Relaxed structures: Sn3Sb4

Hydrostatic pressure was applied to Sn3Sb4. The atoms and the lattice relaxed at each pressure.

Sn3Sb4 (P63/m), unstable to distortion according to a learned potential, relaxed in PBEsol:
{"group": "P6_3/m", "cell": {"a": 10.394, "c": 4.196}, "sites": [["Sb", "2d", "1/3", "2/3", 0.75], ["Sb", "6h", 0.0914, 0.4695, 0.25], ["Sn", "6h", 0.1194, 0.2587, 0.75]]}

Sn3Sb4 (P63/m), at 1.5 GPa, relaxed in PBEsol (doubtful: the cell's symmetry or starting geometry may have kept it from a lower structure):
{"group": "P6_3/m", "cell": {"a": 10.292, "c": 4.171}, "sites": [["Sb", "2d", "1/3", "2/3", 0.75], ["Sb", "6h", 0.0916, 0.4698, 0.25], ["Sn", "6h", 0.1177, 0.258, 0.75]]}

Sn3Sb4 (P63/m), at 3 GPa, relaxed in PBEsol:
{"group": "P6_3/m", "cell": {"a": 8.883, "c": 5.182}, "sites": [["Sb", "2d", "1/3", "2/3", 0.75], ["Sb", "6h", 0.0953, 0.4755, 0.25], ["Sn", "6h", 0.075, 0.2518, 0.75]]}

Sn3Sb4 (P63/m), at 4.5 GPa, relaxed in PBEsol (doubtful):
{"group": "P6_3/m", "cell": {"a": 8.822, "c": 5.147}, "sites": [["Sb", "2d", "1/3", "2/3", 0.75], ["Sb", "6h", 0.0955, 0.4755, 0.25], ["Sn", "6h", 0.0719, 0.2504, 0.75]]}
